Relaxed structures: Mg4Zn3O7

The amount of Ga in Mg4Zn3O7 was varied, by putting it in place of one Zn atom (site 2 of 3) in cells of 42 and 28 atoms. In each cell the atoms and the lattice relaxed.

Mg4Zn3O7 (R3m), relaxed in PBE (VASP):
{"group": "R3m", "cell": {"a": 3.033, "c": 51.914}, "sites": [["Mg", "3a", 0, 0, 0.285], ["Mg", "3a", 0, 0, 0.429], ["Mg", "3a", 0, 0, 0.5713], ["Mg", "3a", 0, 0, 0.8575], ["O", "3a", 0, 0, 0.0727], ["O", "3a", 0, 0, 0.2144], ["O", "3a", 0, 0, 0.357], ["O", "3a", 0, 0, 0.5012], ["O", "3a", 0, 0, 0.6413], ["O", "3a", 0, 0, 0.7853], ["O", "3a", 0, 0, 0.9281], ["Zn", "3a", 0, 0, 0.1433], ["Zn", "3a", 0, 0, 0.7147], ["Zn", "3a", 0, 0, 0.9993]]}

Ga substituting for Zn (site 2 of 3) in Mg4Zn3O7 (R3m), 11.1% Ga, relaxed in PBE (VASP):
42
Lattice="-4.5717 -2.6397 0.0001 -4.5715 2.6394 0.0001 1.5242 -0.88 -17.3804" pbc="T T T"
O -3.047 -1.755 -16.139
O -4.575 0.877 -16.139
O -1.519 0.877 -16.138
Zn -6.096 -0.001 -14.915
Zn -3.047 0.001 -14.915
Zn 0.002 -0.001 -14.915
O -3.048 1.759 -13.573
O -4.572 -0.88 -13.524
O -1.524 -0.88 -13.524
Mg -3.048 -1.765 -12.445
Mg -4.567 0.882 -12.445
Mg -1.528 0.882 -12.445
O -6.165 -0.04 -11.124
O 0.07 -0.04 -11.124
O -3.048 0.08 -11.124
Zn -4.571 -0.88 -9.915
Zn -1.524 -0.88 -9.915
Ga -3.048 1.759 -9.909
O -3.048 -1.831 -8.653
O -4.51 0.915 -8.653
O -1.585 0.915 -8.653
Mg -6.095 0 -7.395
Mg -3.048 -0.001 -7.395
Mg -0.001 0 -7.395
O -4.572 -0.88 -6.228
O -1.524 -0.88 -6.228
O -3.048 1.76 -6.199
Mg -3.048 -1.763 -4.951
Mg -4.568 0.882 -4.951
Mg -1.527 0.882 -4.951
O -6.093 0.001 -3.773
O -3.048 -0.003 -3.773
O -0.003 0.001 -3.774
Mg -4.572 -0.88 -2.508
Mg -1.524 -0.88 -2.508
Mg -3.048 1.76 -2.507
O -3.048 -1.76 -1.353
O -4.571 0.88 -1.353
O -1.524 0.88 -1.353
Zn -6.096 0 -0.045
Zn -3.048 0 -0.045
Zn 0 0 -0.045
